Relaxed structures: Zr3Ti4N7

Biaxial strain was applied to Zr3Ti4N7 in the (100) plane. Positive strain is tensile. Indices refer to the conventional cell of the ordered crystal (Immm). On the cubic axes of the simpler crystal in which Ti and Zr aren't told apart, (100) is of the type {110}. The atoms and the rest of the lattice relaxed, so that the only stress is the imposed one.

Zr3Ti4N7 (Immm), -1% biaxial strain in the (100) plane, relaxed in PBE (VASP):
{"group": "Immm", "cell": {"a": 3.134, "b": 4.385, "c": 21.628}, "sites": [["N", "2d", 0, 0.5, 0], ["N", "4j", 0, 0.5, 0.1379], ["N", "4j", 0, 0.5, 0.2887], ["N", "4j", 0, 0.5, 0.4263], ["Ti", "4i", 0, 0, 0.1401], ["Ti", "4i", 0, 0, 0.4278], ["Zr", "2a", 0, 0, 0], ["Zr", "4i", 0, 0, 0.2888]]}

Zr3Ti4N7 (Immm), -2% biaxial strain in the (100) plane, relaxed in PBE (VASP):
{"group": "Immm", "cell": {"a": 3.154, "b": 4.341, "c": 21.41}, "sites": [["N", "2d", 0, 0.5, 0], ["N", "4j", 0, 0.5, 0.138], ["N", "4j", 0, 0.5, 0.2886], ["N", "4j", 0, 0.5, 0.4263], ["Ti", "4i", 0, 0, 0.1402], ["Ti", "4i", 0, 0, 0.428], ["Zr", "2a", 0, 0, 0], ["Zr", "4i", 0, 0, 0.2887]]}

Zr3Ti4N7 (Immm), -3% biaxial strain in the (100) plane, relaxed in PBE (VASP):
{"group": "Immm", "cell": {"a": 3.176, "b": 4.297, "c": 21.191}, "sites": [["N", "2d", 0, 0.5, 0], ["N", "4j", 0, 0.5, 0.1381], ["N", "4j", 0, 0.5, 0.2885], ["N", "4j", 0, 0.5, 0.4264], ["Ti", "4i", 0, 0, 0.1403], ["Ti", "4i", 0, 0, 0.4283], ["Zr", "2a", 0, 0, 0], ["Zr", "4i", 0, 0, 0.2886]]}

Zr3Ti4N7 (Immm), -3% biaxial strain in the (100) plane, other dimensions held, relaxed in PBE (VASP):
{"group": "Immm", "cell": {"a": 3.114, "b": 4.297, "c": 21.191}, "sites": [["N", "2d", 0, 0.5, 0], ["N", "4j", 0, 0.5, 0.1377], ["N", "4j", 0, 0.5, 0.2889], ["N", "4j", 0, 0.5, 0.4261], ["Ti", "4i", 0, 0, 0.1404], ["Ti", "4i", 0, 0, 0.4285], ["Zr", "2a", 0, 0, 0], ["Zr", "4i", 0, 0, 0.2885]]}
